Orthorhombic ScNbO4 from first principles

This crystal was built from YNbO4 (Pmc21; itself made from ZrO2 by substitution) by replacing Y by Sc.

VASP relaxed the cell in PBE, with PBE PAW potentials (O, Sc_sv, Nb_sv), a 520 eV cutoff, Gaussian smearing of 0.02 eV, at least 30 steps in each loop of a response to a field. A copy was also relaxed with the machine-learned potential MACE-MPA-0.

Computing times, on virtual CPUs of a shared server
Method | k-points | One run
PBE (VASP) | 8×5×4 | 3.4 min on 1 CPU
MACE-MPA-0 | n/a | 1 s on 1 CPU
One run is the wall time to compute the 12-atom cell from scratch, at fixed geometry with those k-points, plus any analysis of its bands, orbitals and charges, which differs between methods.

In PBE, the conduction edge lies off the points of symmetry and was only roughly located, which at times puts the electron mass 10% or more off.

The crystal is orthorhombic, Pmc21 (No. 26), with a = 3.350 Å, b = 5.380 Å, c = 7.506 Å. Its sites are O 2a (0, 0.137, 0.608), 2b (1/2, 0.145, 0.858), 2b (1/2, 0.360, 0.387), 2a (0, 0.410, 0.141); Sc 2a (0, 0.111, 0.330); Nb 2b (1/2, 0.616, 0.177). Sc has 7 O at 2.10 to 2.19 Å; Nb has 7 O at 1.87 to 2.20 Å.

Property | Method and value
Band gap (eV) | PBE gives 3.12
Formation energy (eV/atom) | PBE gives −3.043, MACE-MPA-0 gives −3.110
Volume per atom (Å³) | PBE gives 11.27, MACE-MPA-0 gives 11.45
Bulk modulus (GPa) | MACE-MPA-0 gives 146
Harmonic-mean electron mass (m_e) | PBE gives 2.748

In PBE the gap is indirect; the valence edge is mainly O p; the conduction edge is mainly Nb d.

At 0 K, MACE-MPA-0 finds no imaginary vibration in a supercell of 48 atoms.